Crystal record: HfMn2Ag3 (P4/mmm)

HfMn2Ag3 was modelled from HfTi2Zn3 (P4/mmm) by replacing Ti by Mn, then replacing Zn by Ag.

Method
The DFT code relaxed the cell in PBEsol, with the DFT code's soft PAW datasets, plane waves to 420 eV, Gaussian smearing of 0.1 eV. A copy was also relaxed with r2SCAN.

Computing times, on virtual CPUs of a shared AMD EPYC server
Method | k-points | One run
PBEsol | 8×8×4 | 1.8 min on 1 CPU
r2SCAN | 8×8×4 | 65 s on 2 CPUs
PBEsol+DMFT (w2dynamics) | 14×14×4 | not given
One run is the wall time to compute the 12-atom cell from scratch, at fixed geometry with those k-points, plus any analysis of its bands, orbitals and charges, which differs between methods. DMFT's k-points and times are for primitive cells, which can have fewer atoms, and one run covers its bands and all the iterations of its loop.

The cell's proportions changed by 39% as it relaxed. The formation energy's elemental references include antiferromagnetic fcc Mn. The density of states is a broadened average over interpolated bands, and can be 20% or more from the value at the Fermi level itself. Bulk HfMn2Ag3 was computed with one antiparallel order, which can lower its symmetry. At its relaxed geometry under PBEsol, the parallel order ends about 150 meV per magnetic atom higher, and no other order was tried.

Structure
data_HfMn2Ag3
_symmetry_space_group_name_H-M 'P4/mmm'
_symmetry_Int_Tables_number 123
_cell_length_a 2.849
_cell_length_b 2.849
_cell_length_c 12.113
_cell_angle_alpha 90
_cell_angle_beta 90
_cell_angle_gamma 90
loop_
_atom_site_label
_atom_site_fract_x
_atom_site_fract_y
_atom_site_fract_z
Mn1 0 0 0.341
Ag1 0.5 0.5 0.5
Ag2 0.5 0.5 0.1826
Hf1 0 0 0

Properties
Property | Method and value
Formation energy (eV/atom) | PBEsol gives 0.247, r2SCAN gives 0.073
Volume per atom (Å³) | PBEsol gives 16.39, r2SCAN gives 17.46
Density of states within 0.4 eV of E_F (states/eV per atom) | PBEsol gives 0.76, r2SCAN gives 0.65

It has no band gap in PBEsol, and the states at the Fermi level are mainly Mn d and Hf d. The hybrid HSE06 in a DFT program has no result, as it relaxes the crystal to another structure. The hybrid HSE03 in a DFT program has no result, as it relaxes the crystal to another structure. Dynamical mean-field theory (PBEsol+DMFT in w2dynamics; U = 6 eV and J = 0.76 eV on Mn d) describes the paramagnet at 600 K. Such results depend on U and J. The paramagnet is a metal whose carriers scatter strongly off the large moments of Mn, so no mass enhancement is given. It has unscreened d moments of up to 3.8 μB.

Stability
At 0 K, PBEsol finds no imaginary vibration at the zone centre. In PBEsol it is unstable against its elements.